Relaxed structures: TiCoNi2

In TiCoNi2, one Co atom in 8 was replaced by Al or Ir. All runs used one cell of 32 atoms, in which the atoms and the lattice relaxed.

Al substituting for Co in TiCoNi2 (P4/mmm), 1 in 8, spin-polarized, relaxed in PBEsol:
{"group": "I4/mmm", "cell": {"a": 10.015, "c": 7.209}, "sites": [["Al", "2a", 0, 0, 0], ["Co", "2b", 0, 0, 0.5], ["Co", "4c", 0, 0.5, 0], ["Co", "8h", 0.2497, 0.2497, 0.5], ["Ni", "16k", 0.1252, 0.3748, 0.25], ["Ni", "16m", 0.1259, 0.1259, 0.2454], ["Ti", "8i", 0, 0.2639, 0], ["Ti", "8j", 0, 0.2478, 0.5]]}

Al substituting for Co in TiCoNi2 (P4/mmm), 1 in 8, spin-polarized, relaxed in r2SCAN (doubtful):
{"group": "I4/mmm", "cell": {"a": 10.07, "c": 7.24}, "sites": [["Al", "2a", 0, 0, 0], ["Co", "2b", 0, 0, 0.5], ["Co", "4c", 0, 0.5, 0], ["Co", "8h", 0.2497, 0.2497, 0.5], ["Ni", "16k", 0.125, 0.375, 0.25], ["Ni", "16m", 0.126, 0.126, 0.2454], ["Ti", "8i", 0, 0.2639, 0], ["Ti", "8j", 0, 0.249, 0.5]]}

Ir substituting for Co in TiCoNi2 (P4/mmm), 1 in 8, spin-polarized, relaxed in PBEsol:
{"group": "I4/mmm", "cell": {"a": 9.966, "c": 7.301}, "sites": [["Co", "2b", 0, 0, 0.5], ["Co", "4c", 0, 0.5, 0], ["Co", "8h", 0.2498, 0.2498, 0], ["Ir", "2a", 0, 0, 0], ["Ni", "16k", 0.1246, 0.3754, 0.25], ["Ni", "16m", 0.1267, 0.1267, 0.2537], ["Ti", "8i", 0, 0.2546, 0], ["Ti", "8j", 0, 0.2504, 0.5]]}

Ir substituting for Co in TiCoNi2 (P4/mmm), 1 in 8, spin-polarized, relaxed in r2SCAN:
{"group": "I4/mmm", "cell": {"a": 10.02, "c": 7.358}, "sites": [["Co", "2b", 0, 0, 0.5], ["Co", "4c", 0, 0.5, 0], ["Co", "8h", 0.2498, 0.2498, 0.5], ["Ir", "2a", 0, 0, 0], ["Ni", "16k", 0.1246, 0.3754, 0.25], ["Ni", "16m", 0.1265, 0.1265, 0.2541], ["Ti", "8i", 0, 0.2536, 0], ["Ti", "8j", 0, 0.2508, 0.5]]}
